Relaxed structures: GeSiO4

Biaxial strain was applied to GeSiO4 in the (0001) plane. Positive strain is tensile. The atoms and the rest of the lattice relaxed, so that the only stress is the imposed one.

GeSiO4 (P63), -2% biaxial strain in the (0001) plane, relaxed in PBE (VASP):
{"group": "P6_3", "cell": {"a": 5.034, "c": 8.999}, "sites": [["Ge", "2b", "1/3", "2/3", 0.0635], ["O", "2b", "1/3", "2/3", 0.2562], ["O", "6c", 0.0142, 0.6355, 0.4982], ["Si", "2b", "1/3", "2/3", 0.4355]]}

GeSiO4 (P63), -3% biaxial strain in the (0001) plane, relaxed in PBE (VASP):
{"group": "P6_3", "cell": {"a": 4.982, "c": 9.029}, "sites": [["Ge", "2b", "1/3", "2/3", 0.0643], ["O", "2b", "1/3", "2/3", 0.2563], ["O", "6c", 0.0143, 0.6416, 0.4981], ["Si", "2b", "1/3", "2/3", 0.435]]}

GeSiO4 (P63), -3% biaxial strain in the (0001) plane, other dimensions held, relaxed in PBE (VASP):
{"group": "P6_3", "cell": {"a": 4.982, "c": 8.944}, "sites": [["Ge", "2b", "1/3", "2/3", 0.063], ["O", "2b", "1/3", "2/3", 0.256], ["O", "6c", 0.0147, 0.6435, 0.4984], ["Si", "2b", "1/3", "2/3", 0.4358]]}
